Relaxed structures: K2AgFeF6

In K2AgFeF6, every Fe atom was replaced by Cr, Mn, Co or Ni. Each began in the structure of K2AgFeF6, and the atoms and the lattice relaxed within its symmetry.

K2AgFeF6 (Fm-3m), spin-polarized, not the ground state, unstable to distortion according to a learned potential, relaxed in PBE (VASP):
{"group": "Fm-3m", "cell": {"a": 8.711}, "sites": [["Ag", "4b", 0, 0, 0.5], ["F", "24e", 0, 0, 0.2254], ["Fe", "4a", 0, 0, 0], ["K", "8c", 0.25, 0.25, 0.25]]}

K2AgCrF6 (Fm-3m), spin-polarized, unstable to distortion according to a learned potential, relaxed in PBE (VASP):
{"group": "Fm-3m", "cell": {"a": 8.659}, "sites": [["Ag", "4b", 0, 0, 0.5], ["Cr", "4a", 0, 0, 0], ["F", "24e", 0, 0, 0.2233], ["K", "8c", 0.25, 0.25, 0.25]]}

K2AgMnF6 (Fm-3m), spin-polarized, unstable to distortion according to a learned potential, relaxed in PBE (VASP):
{"group": "Fm-3m", "cell": {"a": 8.658}, "sites": [["Ag", "4b", 0, 0, 0.5], ["F", "24e", 0, 0, 0.2268], ["K", "8c", 0.25, 0.25, 0.25], ["Mn", "4a", 0, 0, 0]]}
